Relaxed structures: YTaO4

Films of YTaO4 with (100) faces were cut to different thicknesses. Each has the bulk's composition, and bare surfaces. Indices refer to the conventional cell of the ordered crystal (P21). The in-plane lattice was held at the bulk's, and all atoms relaxed.

The (100) surface of YTaO4 (P21), 5.2 Å film, relaxed in PBE (Quantum ESPRESSO):
12
Lattice="5.2112 0 0 0 5.4181 0 0 0 17.7234" pbc="T T F"
O 4.23 1.726 6.73
O 4.099 4.536 6.674
Y 2.863 3.077 7.635
Ta 4.742 0.362 7.876
O 1.142 4.554 8.436
O 1.163 1.609 8.466
O 3.748 1.572 9.287
O 3.769 4.518 9.258
Ta 2.137 0.347 9.847
Y 0.257 3.05 10.088
O 1.493 1.591 11.049
O 1.625 4.401 10.994

The (100) surface of YTaO4 (P21), 10.3 Å film, relaxed in PBE (Quantum ESPRESSO):
24
Lattice="5.2112 0 0 0 5.4181 0 0 0 22.8734" pbc="T T F"
O 3.995 4.654 6.615
O 4.528 1.853 6.828
Y 2.871 3.043 7.588
Ta 4.807 0.317 7.868
O 1.175 4.538 8.441
O 1.287 1.54 8.658
O 3.719 1.463 9.198
O 3.779 4.415 9.162
Ta 2.239 0.251 9.996
Y 0.119 2.952 10.012
O 1.809 3.986 10.878
O 0.938 1.067 11.195
O 3.544 0.35 11.679
O 4.414 2.849 11.996
Ta 4.845 1.166 12.878
Y 2.725 3.883 12.861
O 1.174 2.42 13.711
O 1.113 5.372 13.676
O 3.893 5.295 14.215
O 3.781 2.297 14.433
Ta 2.202 1.1 15.005
Y 0.265 3.793 15.285
O 1.923 4.983 16.045
O 1.39 2.182 16.259

The (100) surface of YTaO4 (P21), 15.5 Å film, relaxed in PBE (Quantum ESPRESSO):
36
Lattice="5.2112 0 0 0 5.4181 0 0 0 28.0235" pbc="T T F"
O 4.013 4.651 6.61
O 4.558 1.851 6.827
Y 2.892 3.039 7.587
Ta 4.834 0.31 7.861
O 1.201 4.537 8.427
O 1.309 1.538 8.671
O 3.741 1.458 9.192
O 3.808 4.412 9.157
Ta 2.268 0.246 9.993
Y 0.128 2.941 10.021
O 1.85 3.955 10.844
O 0.965 1.045 11.207
O 3.564 0.347 11.663
O 4.512 2.871 12.048
Y 2.668 3.81 12.845
Ta 4.863 1.125 12.884
O 1.109 5.331 13.708
O 1.221 2.317 13.843
O 3.827 5.226 14.18
O 3.715 2.213 14.316
Ta 2.258 1.001 15.14
Y 0.063 3.733 15.178
O 1.907 4.673 15.975
O 0.958 1.779 16.361
O 3.571 1.081 16.816
O 4.455 3.589 17.179
Ta 4.874 1.88 18.031
Y 2.734 4.603 18.003
O 1.136 0.668 18.832
O 1.203 3.132 18.867
O 3.915 0.588 19.353
O 3.807 3.007 19.596
Ta 2.228 1.816 20.162
Y 0.286 4.504 20.437
O 1.953 0.275 21.196
O 1.408 2.893 21.414
